Monoclinic Rb2KTlI4 from first principles

The starting structure is a calculated one from the Alexandria database (agm004781655).

We optimised the atoms and lattice with plane-wave r2SCAN in our DFT code, keeping the symmetry. We then ran the hybrid HSE06 (our DFT code) on the result. For comparison we relaxed it with PBEsol (our DFT code) and the machine-learned potential PET-MAD-S 1.6.

Computing times, on virtual CPUs of a shared AMD EPYC server
Method | k-points | One run
r2SCAN (our DFT code) | 3×5×3 | 52 s on 1 CPU
PBEsol (our DFT code) | 3×5×3 | 40 s on 1 CPU
LAK (VASP) | 3×5×3 | not given
LMBJ (VASP) | 3×5×3 | not given
DD-r2SCANH (VASP) | 2×3×2 | not given
HSE06 (our DFT code) | 2×3×2 | 79 s on 1 CPU
PET-MAD-S 1.6 | n/a | under 1 s on 1 CPU
One run is the wall time to compute the 8-atom cell from scratch, at fixed geometry with those k-points, plus any analysis of its bands, orbitals and charges, which differs between methods. One run of DD-r2SCANH (VASP) leaves out the run for its permittivity.

Spin-orbit coupling is left out of the properties listed below, though the crystal holds I and Tl. The formation energy's elemental references include the I2 molecule.

Property | Method and value
Band gap (eV) | r2SCAN gives 3.91, HSE06 gives 4.27, PBEsol gives 3.33
Formation energy (eV/atom) | r2SCAN gives −1.597, PBEsol gives −1.413, PET-MAD-S 1.6 gives −1.607
Volume per atom (Å³) | r2SCAN gives 47.38, PBEsol gives 45.10, PET-MAD-S 1.6 gives 47.28
Bulk modulus (GPa) | PBEsol gives 13, PET-MAD-S 1.6 gives 12
Mean electronic permittivity | r2SCAN gives 3.13, PBEsol gives 3.47
Shear modulus (GPa) | PBEsol gives 6, PET-MAD-S 1.6 gives 6
Debye temperature from elasticity (K) | PBEsol gives 109, PET-MAD-S 1.6 gives 113

In r2SCAN the gap is nearly direct; the valence edge is mainly I p. The hybrid DD-r2SCANH in the program VASP disagrees on the band gap, giving 5.57 eV.

At 0 K, r2SCAN finds a vibration that is very soft or unstable.

The crystal is monoclinic (P2/m). Its primitive cell in POSCAR format:
Rb2KTlI4
1.0
8.8621 0 -0.0007
0 5.1142 0
-2.9484 0 8.3639
K Rb I Tl
1 2 4 1
Direct
0.5 0.5 0
0 0 0
0 0.5 0.5
0.262 0 0.7539
0.738 0 0.2461
0.2617 0.5 0.2537
0.7383 0.5 0.7463
0.5 0 0.5

Rb has 6 I at 3.68 Å; K has 6 I at 3.56 Å; Tl has 6 I at 3.56 Å.